Relaxed structures: AuTe2Cl

In AuTe2Cl, a fraction x of the Cl atoms was replaced by Br. Every composition used one cell of 12 atoms with 3 of these sites, and the atoms and the lattice relaxed.

AuTe2Cl (P1), relaxed in rVV10 (our DFT code):
12
Lattice="-1.3456 -4.0704 4.6648 4.8997 2.0346 4.4922 -6.2459 6.1056 0.1719" pbc="T T T"
Te -5.604 4.071 1.897
Te -2.004 2.035 2.959
Te -2.004 6.105 2.959
Au 4.889 2.035 4.492
Au -1.357 0 4.665
Au -1.357 4.07 4.665
Cl 1.819 2.035 5.041
Cl -4.427 0 5.213
Cl -4.427 4.07 5.213
Te -0.704 -2.035 6.39
Te -0.705 2.035 6.389
Te 2.896 -0.001 7.451

AuTe2Cl (P1), relaxed in BEEF-vdW (VASP):
12
Lattice="-1.2886 -4.0854 4.6297 5.2163 2.0421 4.6096 -6.5053 6.1279 0.0192" pbc="T T T"
Te -5.81 4.085 1.715
Te -1.947 2.042 2.939
Te -1.947 6.127 2.939
Au -1.28 0 4.626
Au -7.785 2.043 4.645
Au -1.28 4.085 4.626
Cl -4.56 0 5.12
Cl 1.945 2.042 5.1
Cl -4.56 4.085 5.119
Te -0.593 -2.043 6.325
Te -0.594 2.042 6.325
Te 3.269 -0.001 7.549

AuTe2Cl (P1), relaxed in r2SCAN+D3(BJ) (our DFT code):
12
Lattice="-1.2818 -3.984 4.6282 4.8573 1.9911 4.5115 -6.1407 5.9767 0.1161" pbc="T T T"
Au -0.008 0 0.014
Te -5.491 3.985 1.811
Te -1.928 1.992 2.969
Te -1.929 5.976 2.969
Au -1.29 0 4.642
Au -1.291 3.984 4.642
Cl 1.81 1.992 5
Cl -4.329 0 5.117
Cl -4.33 3.984 5.116
Te -0.633 -1.992 6.323
Te -0.633 1.992 6.322
Te 2.93 -0.001 7.48

Au3Te6BrCl2 (P1), relaxed in BEEF-vdW (VASP):
12
Lattice="-1.2983 -4.0912 4.6369 5.3197 2.0443 4.636 -6.6213 6.1375 -0.0008" pbc="T T T"
Te -5.887 4.085 1.707
Te -1.963 2.053 2.936
Te -1.977 6.136 2.959
Au -1.3 0.006 4.624
Au -7.884 2.039 4.641
Au -1.299 4.094 4.64
Br 2.046 2.031 5.043
Cl -4.66 0.011 5.116
Cl -4.667 4.091 5.164
Te -0.597 -2.035 6.323
Te -0.654 2.043 6.346
Te 3.399 -0.009 7.583

Au3Te6BrCl2 (P1), relaxed in r2SCAN+D3(BJ) (our DFT code):
12
Lattice="-1.2809 -3.9856 4.6353 4.9621 1.9853 4.5449 -6.2613 5.9892 0.0877" pbc="T T T"
Au -6.236 5.982 0.106
Te -5.563 3.991 1.792
Te -1.946 2.006 2.966
Te -1.971 5.978 2.991
Au -1.31 0.008 4.637
Au -1.311 3.991 4.659
Br 1.889 1.975 4.975
Cl -4.401 0.018 5.101
Cl -4.414 3.984 5.146
Te -0.631 -1.976 6.316
Te -0.694 1.99 6.347
Te 3.072 -0.016 7.515

Au3Te6Br2Cl (P1), relaxed in r2SCAN+D3(BJ) (our DFT code):
12
Lattice="-1.2791 -3.9899 4.6375 5.0648 1.9805 4.5743 -6.3764 6.0036 0.0577" pbc="T T T"
Au -6.37 6.004 0.065
Te -5.673 4.019 1.748
Te -1.979 2.008 2.984
Te -1.944 5.976 2.987
Au -1.322 0.012 4.649
Au -1.287 3.989 4.665
Br 1.933 1.99 4.975
Cl -4.479 0.016 5.126
Br -4.433 3.969 5.086
Te -0.686 -1.982 6.335
Te -0.655 1.988 6.358
Te 3.161 -0.01 7.538

AuTe2Br (P1), relaxed in rVV10 (our DFT code):
12
Lattice="-1.3694 -4.091 4.6702 5.2238 2.0725 4.5897 -6.5324 6.0974 0.0877" pbc="T T T"
Au -0.007 -0.006 0.013
Te -5.905 4.044 1.83
Te -2.001 2.035 2.981
Te -1.981 6.122 2.984
Au -1.356 -0.01 4.686
Au -1.336 4.077 4.688
Br -4.577 0 5.136
Br 1.996 2.077 5.053
Br -4.557 4.087 5.138
Te -0.722 -2.057 6.415
Te -0.701 2.03 6.418
Te 3.203 0.021 7.569

AuTe2Br (P1), relaxed in BEEF-vdW (VASP):
12
Lattice="-1.3336 -4.1137 4.6456 5.4675 2.0759 4.6699 -6.754 6.1399 -0.0202" pbc="T T T"
Au -6.747 6.135 -0.012
Te -6.093 4.078 1.698
Te -1.961 2.048 2.966
Te -1.945 6.157 2.967
Au -1.311 -0.009 4.655
Au -1.296 4.101 4.657
Br -4.7 -0.001 5.076
Br 2.085 2.079 5.099
Br -4.685 4.109 5.078
Te -0.657 -2.066 6.365
Te -0.642 2.044 6.366
Te 3.491 0.014 7.634

AuTe2Br (P1), relaxed in r2SCAN+D3(BJ) (our DFT code):
12
Lattice="-1.3286 -4.0053 4.623 5.1889 2.0545 4.6009 -6.4061 5.9401 0.0408" pbc="T T T"
Au -0.005 -0.01 0.021
Te -5.785 3.922 1.746
Te -1.922 1.99 2.981
Te -1.885 5.99 2.987
Au -1.296 -0.016 4.65
Au -1.259 3.984 4.656
Br -4.482 -0.001 5.049
Br 1.998 2.059 5.021
Br -4.445 3.999 5.055
Te -0.67 -2.023 6.335
Te -0.633 1.977 6.341
Te 3.229 0.044 7.576
